Relaxed structures: NbTe2

In NbTe2, one Nb atom in 9 (site 2 of 2) was replaced by Na or Cd. All runs used one cell of 27 atoms, in which the atoms and the lattice relaxed.

NbTe2 (C2/m), relaxed in HSE06:
{"group": "C2/m", "cell": {"a": 14.972, "b": 3.644, "c": 9.549, "beta": 112.11}, "sites": [["Nb", "2a", 0, 0, 0], ["Nb", "4i", 0.1367, 0.5, 0.2867], ["Te", "4i", 0.0051, 0, 0.3036], ["Te", "4i", 0.1473, 0.5, 0.0155], ["Te", "4i", 0.2067, 0.5, 0.6142]]}

NbTe2 (C2/m), relaxed in HSE12s:
{"group": "C2/m", "cell": {"a": 14.95, "b": 3.651, "c": 9.533, "beta": 112.04}, "sites": [["Nb", "2a", 0, 0, 0], ["Nb", "4i", 0.1369, 0.5, 0.287], ["Te", "4i", 0.0054, 0, 0.3037], ["Te", "4i", 0.147, 0.5, 0.0155], ["Te", "4i", 0.2068, 0.5, 0.6147]]}

Na substituting for Nb (site 2 of 2) in NbTe2 (C2/m), 1 in 9, relaxed in r2SCAN:
27
Lattice="7.4762 5.6636 -0.0087 -7.4762 5.6636 0.0087 -3.3313 0 8.9461" pbc="T T T"
Nb 0.137 3.379 0.014
Nb -7.389 5.664 0.023
Nb 0.137 7.949 0.014
Te -5.13 3.911 0.143
Te -5.13 7.416 0.143
Te -1.542 5.664 0.395
Nb 0.904 5.664 2.439
Nb 1.166 1.818 2.576
Nb 1.166 9.509 2.576
Te -8.38 5.664 2.723
Te -0.918 3.591 2.812
Te -0.918 7.736 2.812
Te 3.025 3.846 3.347
Te 3.025 7.481 3.347
Te -4.358 5.664 3.38
Te 0.915 5.664 5.399
Te -6.618 3.532 5.475
Te -6.618 7.795 5.475
Te 5.087 5.664 6.203
Nb -4.479 1.773 6.319
Te -2.502 3.605 6.255
Te -2.502 7.722 6.255
Nb -4.479 9.554 6.319
Na -4.717 5.664 6.393
Te -5.484 1.833 8.801
Te -5.484 9.494 8.801
Te -1.318 5.664 8.94

Na substituting for Nb (site 2 of 2) in NbTe2 (C2/m), 1 in 9, relaxed in PBEsol:
27
Lattice="7.1629 5.5577 0.0782 -7.1629 5.5577 -0.0782 -3.088 0 8.6992" pbc="T T T"
Nb 0.129 3.291 0.032
Te -4.819 3.85 0.033
Te -4.819 7.266 0.033
Nb 0.129 7.824 0.032
Te -1.539 5.558 0.39
Nb 0.86 5.558 2.385
Nb 1.124 1.775 2.522
Nb 1.124 9.34 2.522
Te -8.11 5.558 2.601
Te -0.958 3.519 2.774
Te -0.958 7.596 2.774
Te -4.057 5.558 3.213
Te 2.978 3.779 3.301
Te 2.978 7.337 3.301
Te -6.313 3.475 5.292
Te 0.857 5.558 5.304
Te -6.313 7.64 5.292
Te -9.24 5.558 5.927
Te -2.213 3.495 6.034
Te -2.213 7.621 6.034
Nb -4.211 1.681 6.131
Nb -4.211 9.435 6.131
Na -4.379 5.558 6.206
Te -5.25 1.787 8.586
Nb -10.17 5.558 8.619
Te -1.12 5.558 8.646
Te -5.25 9.328 8.586

Na substituting for Nb (site 2 of 2) in NbTe2 (C2/m), 1 in 9, relaxed in HSE06:
27
Lattice="7.4392 5.579 -0.0215 -7.4392 5.579 0.0215 -3.3303 0 8.8727" pbc="T T T"
Nb 0.139 3.316 0.005
Nb -7.352 5.579 0.033
Nb 0.139 7.842 0.005
Te -5.085 3.859 0.15
Te -5.085 7.299 0.15
Te -1.521 5.579 0.449
Nb 0.905 5.579 2.405
Nb 1.13 1.8 2.524
Nb 1.13 9.358 2.524
Te -8.374 5.579 2.706
Te -0.941 3.54 2.799
Te -0.941 7.618 2.799
Te 2.995 3.784 3.315
Te 2.995 7.374 3.315
Te -4.393 5.579 3.41
Te 0.908 5.579 5.335
Te -6.582 3.481 5.406
Te -6.582 7.677 5.406
Te 5.071 5.579 6.137
Te -2.469 3.556 6.196
Te -2.469 7.602 6.196
Nb -4.45 1.758 6.28
Nb -4.45 9.4 6.28
Na -4.702 5.579 6.411
Te -5.485 1.808 8.728
Te -5.485 9.35 8.728
Te -1.325 5.579 8.847

Cd substituting for Nb (site 2 of 2) in NbTe2 (C2/m), 1 in 9, relaxed in r2SCAN:
27
Lattice="7.4944 5.6498 0.0948 -7.4944 5.6498 -0.0948 -3.2122 0 8.8979" pbc="T T T"
Nb -7.41 5.65 -0.047
Nb 0.091 3.361 0.09
Te -5.176 3.871 0.064
Te 1.968 5.65 0.056
Te -5.176 7.429 0.064
Nb 0.091 7.939 0.09
Nb 1.216 1.829 2.639
Nb 1.134 5.65 2.584
Nb 1.216 9.471 2.639
Te -0.836 3.734 2.747
Te -8.322 5.65 2.705
Te -0.836 7.566 2.747
Te -4.223 5.65 3.132
Te 3.174 3.806 3.439
Te 3.174 7.494 3.439
Te 0.958 5.65 5.543
Te 0.915 2.239 5.551
Te 0.915 9.06 5.551
Cd -4.74 5.65 5.913
Te -9.733 5.65 6.111
Te -2.493 3.623 6.248
Te -2.493 7.677 6.248
Nb -4.381 1.691 6.309
Nb -4.381 9.609 6.309
Te -4.916 5.65 8.693
Te -5.383 1.806 8.812
Te -5.383 9.494 8.812

Cd substituting for Nb (site 2 of 2) in NbTe2 (C2/m), 1 in 9, relaxed in PBEsol:
27
Lattice="7.1869 5.563 0.0594 -7.1869 5.563 -0.0594 -3.1196 0 8.6766" pbc="T T T"
Nb -7.097 5.563 -0.032
Nb 0.118 3.279 0.075
Te -4.843 3.836 0.054
Te -4.843 7.29 0.054
Nb 0.118 7.847 0.075
Te -1.592 5.563 0.188
Nb 0.858 5.563 2.377
Nb 1.141 1.768 2.533
Nb 1.141 9.358 2.533
Te -8.117 5.563 2.653
Te -0.962 3.541 2.753
Te -0.962 7.585 2.753
Te -4.022 5.563 3.132
Te 2.988 3.789 3.293
Te 2.988 7.337 3.293
Te -6.333 3.458 5.336
Te 0.847 5.563 5.296
Te -6.333 7.668 5.336
Te -2.284 3.529 6.04
Te -9.268 5.563 5.956
Cd -4.436 5.563 6.014
Te -2.284 7.596 6.04
Nb -4.233 1.655 6.136
Nb -4.233 9.471 6.136
Te -5.283 1.768 8.589
Te -1.159 5.563 8.622
Te -5.283 9.357 8.589

Cd substituting for Nb (site 2 of 2) in NbTe2 (C2/m), 1 in 9, relaxed in HSE06:
27
Lattice="7.4073 5.586 0.073 -7.4073 5.586 -0.073 -3.1997 0 8.8071" pbc="T T T"
Nb -7.309 5.586 -0.022
Nb 0.107 3.293 0.085
Te -5.071 3.837 0.085
Te -5.071 7.335 0.085
Nb 0.107 7.879 0.085
Nb 1.056 5.586 2.499
Nb 1.185 1.809 2.591
Nb 1.185 9.364 2.591
Te -0.877 3.669 2.72
Te -8.262 5.586 2.702
Te -0.877 7.503 2.72
Te -4.192 5.586 3.154
Te 3.108 3.776 3.397
Te 3.108 7.396 3.397
Te 0.925 5.586 5.433
Te 0.865 2.264 5.483
Te 0.865 8.908 5.483
Cd -4.741 5.586 5.903
Te -9.596 5.586 6.066
Te -2.437 3.575 6.18
Te -2.437 7.597 6.18
Nb -4.322 1.677 6.26
Nb -4.322 9.496 6.26
Te -5.36 1.775 8.723
Te -4.861 5.586 8.665
Te -5.36 9.397 8.723
Te -1.234 5.586 8.824

Cd substituting for Nb (site 2 of 2) in NbTe2 (C2/m), 1 in 9, relaxed in HSE12s:
27
Lattice="7.4075 5.5884 0.0727 -7.4075 5.5884 -0.0727 -3.2 0 8.8044" pbc="T T T"
Nb -7.313 5.588 -0.021
Te 1.96 5.588 0.02
Nb 0.103 3.3 0.085
Te -5.08 3.836 0.086
Te -5.08 7.341 0.086
Nb 0.103 7.877 0.085
Nb 1.062 5.588 2.502
Nb 1.186 1.81 2.592
Nb 1.186 9.367 2.592
Te -0.871 3.67 2.718
Te -8.256 5.588 2.701
Te -0.871 7.507 2.718
Te -4.193 5.588 3.145
Te 3.107 3.778 3.394
Te 3.107 7.399 3.394
Te 0.931 5.588 5.433
Te 0.872 2.257 5.48
Te 0.872 8.92 5.48
Cd -4.728 5.588 5.901
Te -9.609 5.588 6.066
Te -2.439 3.575 6.179
Te -2.439 7.602 6.179
Nb -4.326 1.683 6.257
Nb -4.326 9.494 6.257
Te -5.357 1.777 8.718
Te -4.864 5.588 8.666
Te -5.357 9.4 8.718
